Relaxed structures: Zr3NbCu2

Films of Zr3NbCu2 were cut with (110) or (101) faces. Each has the bulk's composition, and bare surfaces. Indices refer to the conventional cell of the ordered crystal (P4/mmm). On the cubic axes of the simpler crystal in which Cu and Nb aren't told apart, (110) is of the type {110} and (101) is of the type {310}. The in-plane lattice was held at the bulk's, and all atoms relaxed.

Zr3NbCu2 (P4/mmm), relaxed in PBEsol:
{"group": "P4/mmm", "cell": {"a": 3.263, "c": 10.025}, "sites": [["Cu", "2h", 0.5, 0.5, 0.1662], ["Nb", "1d", 0.5, 0.5, 0.5], ["Zr", "1a", 0, 0, 0], ["Zr", "2g", 0, 0, 0.3258]]}

Zr3NbCu2 (P4/mmm), relaxed in r2SCAN+D3(BJ)-ATM:
{"group": "P4/mmm", "cell": {"a": 3.274, "c": 10.173}, "sites": [["Cu", "2h", 0.5, 0.5, 0.1646], ["Nb", "1d", 0.5, 0.5, 0.5], ["Zr", "1a", 0, 0, 0], ["Zr", "2g", 0, 0, 0.3243]]}

The (110) surface of Zr3NbCu2 (P4/mmm), 9.3 Å film, relaxed in r2SCAN:
24
Lattice="10.233 0 0 0 4.6438 0 0 0 19.9453" pbc="T T F"
Zr 3.406 2.322 6.304
Zr 6.827 2.322 6.304
Nb 5.116 0 6.746
Cu 1.692 0 6.763
Cu 8.541 0 6.763
Zr 0 2.322 6.783
Cu 1.912 2.322 8.551
Nb 5.116 2.322 8.622
Cu 8.321 2.322 8.551
Zr 3.283 0 8.871
Zr 6.95 0 8.871
Zr 0 0 8.993
Zr 0 2.322 10.952
Zr 3.283 2.322 11.075
Zr 6.95 2.322 11.075
Nb 5.116 0 11.323
Cu 1.912 0 11.394
Cu 8.321 0 11.394
Zr 0 0 13.162
Cu 1.692 2.322 13.183
Nb 5.116 2.322 13.199
Cu 8.541 2.322 13.183
Zr 3.406 0 13.642
Zr 6.827 0 13.642

The (110) surface of Zr3NbCu2 (P4/mmm), 9.3 Å film, relaxed in PBEsol:
24
Lattice="10.0231 0 0 0 4.6154 0 0 0 19.9453" pbc="T T F"
Zr 3.348 2.308 6.318
Zr 6.675 2.308 6.318
Nb 5.012 0 6.697
Cu 1.658 0 6.781
Cu 8.365 0 6.781
Zr 0 2.308 6.852
Cu 1.896 2.308 8.608
Nb 5.012 2.308 8.614
Cu 8.127 2.308 8.608
Zr 3.269 0 8.863
Zr 6.754 0 8.863
Zr 0 0 9.019
Zr 0 2.308 10.926
Zr 3.269 2.308 11.082
Zr 6.754 2.308 11.082
Cu 1.896 0 11.337
Nb 5.012 0 11.332
Cu 8.127 0 11.337
Zr 0 0 13.093
Cu 1.658 2.308 13.165
Nb 5.012 2.308 13.249
Cu 8.365 2.308 13.165
Zr 3.348 0 13.627
Zr 6.675 0 13.627

The (110) surface of Zr3NbCu2 (P4/mmm), 9.3 Å film, relaxed in r2SCAN+D3(BJ)-ATM:
24
Lattice="10.1845 0 0 0 4.6286 0 0 0 19.9453" pbc="T T F"
Zr 3.385 2.314 6.306
Zr 6.799 2.314 6.306
Nb 5.092 0 6.745
Cu 1.683 0 6.767
Cu 8.501 0 6.767
Zr 0 2.314 6.77
Cu 1.893 2.314 8.558
Nb 5.092 2.314 8.624
Cu 8.292 2.314 8.558
Zr 3.268 0 8.876
Zr 6.916 0 8.876
Zr 0 0 8.993
Zr 0 2.314 10.952
Zr 3.268 2.314 11.069
Zr 6.916 2.314 11.069
Nb 5.092 0 11.322
Cu 1.893 0 11.387
Cu 8.292 0 11.387
Zr 0 0 13.175
Cu 1.683 2.314 13.178
Nb 5.092 2.314 13.2
Cu 8.501 2.314 13.178
Zr 3.385 0 13.639
Zr 6.799 0 13.639

The (101) surface of Zr3NbCu2 (P4/mmm), 9.3 Å film, relaxed in r2SCAN:
18
Lattice="10.7465 0 0 0 3.2837 0 0 0 21.2995" pbc="T T F"
Zr 6.469 0 6.536
Cu 0.869 1.642 6.832
Nb 4.345 1.642 7.332
Zr 9.574 0 7.944
Zr 2.248 0 8.489
Cu 7.406 1.642 8.467
Zr 5.466 0 9.571
Cu 0.241 1.642 9.683
Zr 8.649 0 10.65
Nb 3.276 1.642 10.65
Cu 6.311 1.642 11.616
Zr 1.085 0 11.728
Zr 4.303 0 12.811
Cu 9.891 1.642 12.833
Zr 7.724 0 13.355
Nb 2.206 1.642 13.968
Cu 5.682 1.642 14.467
Zr 0.083 0 14.764

The (101) surface of Zr3NbCu2 (P4/mmm), 9.3 Å film, relaxed in PBEsol:
18
Lattice="10.541 0 0 0 3.2636 0 0 0 21.2995" pbc="T T F"
Zr 6.382 0 6.596
Cu 0.907 1.632 6.808
Nb 4.247 1.632 7.367
Zr 9.419 0 7.889
Zr 2.178 0 8.525
Cu 7.281 1.632 8.541
Zr 5.338 0 9.569
Cu 0.175 1.632 9.719
Zr 8.483 0 10.65
Nb 3.213 1.632 10.65
Cu 6.251 1.632 11.58
Zr 1.088 0 11.73
Zr 4.248 0 12.774
Cu 9.686 1.632 12.759
Zr 7.548 0 13.411
Nb 2.179 1.632 13.932
Cu 5.518 1.632 14.491
Zr 0.044 0 14.704

The (101) surface of Zr3NbCu2 (P4/mmm), 9.3 Å film, relaxed in r2SCAN+D3(BJ)-ATM:
18
Lattice="10.6971 0 0 0 3.2729 0 0 0 21.2995" pbc="T T F"
Zr 6.47 0 6.56
Cu 0.893 1.636 6.804
Nb 4.308 1.636 7.325
Zr 9.545 0 7.915
Zr 2.208 0 8.504
Cu 7.381 1.636 8.513
Zr 5.424 0 9.562
Cu 0.201 1.636 9.719
Zr 8.609 0 10.65
Nb 3.261 1.636 10.65
Cu 6.32 1.636 11.58
Zr 1.097 0 11.738
Zr 4.313 0 12.796
Cu 9.837 1.636 12.786
Zr 7.674 0 13.384
Nb 2.213 1.636 13.974
Cu 5.628 1.636 14.495
Zr 0.051 0 14.739
